Relaxed structures: AlN

In AlN, a fraction x of the Al atoms was replaced by In. Every composition used one cell of 8 atoms with 4 of these sites, and the atoms and the lattice relaxed.

AlN (P42/mnm), relaxed in r2SCAN (VASP):
{"group": "P4_2/mnm", "cell": {"a": 5.282, "c": 3.098}, "sites": [["Al", "4f", 0.1767, 0.1767, 0], ["N", "4g", 0.1849, 0.8151, 0]]}

AlN (P42/mnm), relaxed in PBEsol (VASP):
{"group": "P4_2/mnm", "cell": {"a": 5.294, "c": 3.109}, "sites": [["Al", "4f", 0.1771, 0.1771, 0], ["N", "4g", 0.1847, 0.8153, 0]]}

AlN (P42/mnm), relaxed in r2SCAN+D3(BJ) (VASP):
{"group": "P4_2/mnm", "cell": {"a": 5.263, "c": 3.092}, "sites": [["Al", "4f", 0.1769, 0.1769, 0], ["N", "4g", 0.185, 0.815, 0]]}

AlN (P42/mnm), relaxed in vdW-DF-cx (SIESTA):
{"group": "P4_2/mnm", "cell": {"a": 5.312, "c": 3.131}, "sites": [["Al", "4f", 0.1781, 0.1781, 0], ["N", "4g", 0.1848, 0.8152, 0]]}

Al3InN4 (Amm2), relaxed in r2SCAN (VASP):
{"group": "Amm2", "cell": {"a": 3.189, "b": 7.61, "c": 7.97}, "sites": [["Al", "2a", 0, 0, 0.8197], ["Al", "4e", 0.5, 0.1749, 0.5036], ["In", "2a", 0, 0, 0.1807], ["N", "2b", 0.5, 0, 0.3426], ["N", "2b", 0.5, 0, 0.6866], ["N", "4d", 0, 0.1933, 0.9816]]}

Al3InN4 (Amm2), relaxed in PBEsol (VASP):
{"group": "Amm2", "cell": {"a": 3.196, "b": 7.619, "c": 7.966}, "sites": [["Al", "2a", 0, 0, 0.8194], ["Al", "4e", 0.5, 0.1755, 0.5038], ["In", "2a", 0, 0, 0.1808], ["N", "2b", 0.5, 0, 0.3419], ["N", "2b", 0.5, 0, 0.6864], ["N", "4d", 0, 0.1929, 0.9819]]}

Al3InN4 (Amm2), relaxed in r2SCAN+D3(BJ) (VASP):
{"group": "Amm2", "cell": {"a": 3.182, "b": 7.582, "c": 7.944}, "sites": [["Al", "2a", 0, 0, 0.8197], ["Al", "4e", 0.5, 0.175, 0.5037], ["In", "2a", 0, 0, 0.1807], ["N", "2b", 0.5, 0, 0.3425], ["N", "2b", 0.5, 0, 0.6868], ["N", "4d", 0, 0.1935, 0.9815]]}

Al3InN4 (Amm2), relaxed in HSE06 (VASP):
{"group": "Amm2", "cell": {"a": 3.187, "b": 7.605, "c": 7.953}, "sites": [["Al", "2a", 0, 0, 0.8196], ["Al", "4e", 0.5, 0.175, 0.5033], ["In", "2a", 0, 0, 0.1808], ["N", "2b", 0.5, 0, 0.3418], ["N", "2b", 0.5, 0, 0.6864], ["N", "4d", 0, 0.1929, 0.9824]]}

AlInN2 (Cmmm), relaxed in r2SCAN (VASP):
{"group": "Cmmm", "cell": {"a": 7.716, "b": 8.441, "c": 3.287}, "sites": [["Al", "4h", 0.1715, 0.5, 0.5], ["In", "4i", 0, 0.1843, 0], ["N", "4g", 0.203, 0, 0], ["N", "4j", 0, 0.3388, 0.5]]}

AlInN2 (Cmmm), relaxed in PBEsol (VASP):
{"group": "Cmmm", "cell": {"a": 7.712, "b": 8.426, "c": 3.291}, "sites": [["Al", "4h", 0.1726, 0.5, 0.5], ["In", "4i", 0, 0.1844, 0], ["N", "4g", 0.2019, 0, 0], ["N", "4j", 0, 0.3382, 0.5]]}

AlInN2 (Cmmm), relaxed in r2SCAN+D3(BJ) (VASP):
{"group": "Cmmm", "cell": {"a": 7.685, "b": 8.418, "c": 3.279}, "sites": [["Al", "4h", 0.1717, 0.5, 0.5], ["In", "4i", 0, 0.1843, 0], ["N", "4g", 0.203, 0, 0], ["N", "4j", 0, 0.3386, 0.5]]}

AlInN2 (Cmmm), relaxed in HSE06 (VASP):
{"group": "Cmmm", "cell": {"a": 7.711, "b": 8.411, "c": 3.283}, "sites": [["Al", "4h", 0.1716, 0.5, 0.5], ["In", "4i", 0, 0.1844, 0], ["N", "4g", 0.2021, 0, 0], ["N", "4j", 0, 0.3381, 0.5]]}

AlInN2 (Cmmm), relaxed in vdW-DF-cx (SIESTA):
{"group": "Cmmm", "cell": {"a": 7.751, "b": 8.497, "c": 3.322}, "sites": [["Al", "4h", 0.1738, 0.5, 0.5], ["In", "4i", 0, 0.1856, 0], ["N", "4g", 0.2023, 0, 0], ["N", "4j", 0, 0.3388, 0.5]]}

AlIn3N4 (Amm2), relaxed in r2SCAN (VASP):
{"group": "Amm2", "cell": {"a": 3.419, "b": 8.508, "c": 8.139}, "sites": [["Al", "2b", 0.5, 0, 0.6768], ["In", "2b", 0.5, 0, 0.3226], ["In", "4d", 0, 0.1845, 0.9928], ["N", "2a", 0, 0, 0.1749], ["N", "2a", 0, 0, 0.795], ["N", "4e", 0.5, 0.1706, 0.5226]]}

AlIn3N4 (Amm2), relaxed in PBEsol (VASP):
{"group": "Amm2", "cell": {"a": 3.416, "b": 8.492, "c": 8.12}, "sites": [["Al", "2b", 0.5, 0, 0.6776], ["In", "2b", 0.5, 0, 0.3223], ["In", "4d", 0, 0.1846, 0.9928], ["N", "2a", 0, 0, 0.1746], ["N", "2a", 0, 0, 0.7959], ["N", "4e", 0.5, 0.1708, 0.522]]}

AlIn3N4 (Amm2), relaxed in r2SCAN+D3(BJ) (VASP):
{"group": "Amm2", "cell": {"a": 3.412, "b": 8.48, "c": 8.106}, "sites": [["Al", "2b", 0.5, 0, 0.677], ["In", "2b", 0.5, 0, 0.3225], ["In", "4d", 0, 0.1846, 0.9925], ["N", "2a", 0, 0, 0.1749], ["N", "2a", 0, 0, 0.7948], ["N", "4e", 0.5, 0.1708, 0.5229]]}

InN (P42/mnm), relaxed in r2SCAN+D3(BJ) (VASP):
{"group": "P4_2/mnm", "cell": {"a": 6.046, "c": 3.547}, "sites": [["In", "4f", 0.183, 0.183, 0], ["N", "4g", 0.1794, 0.8206, 0]]}
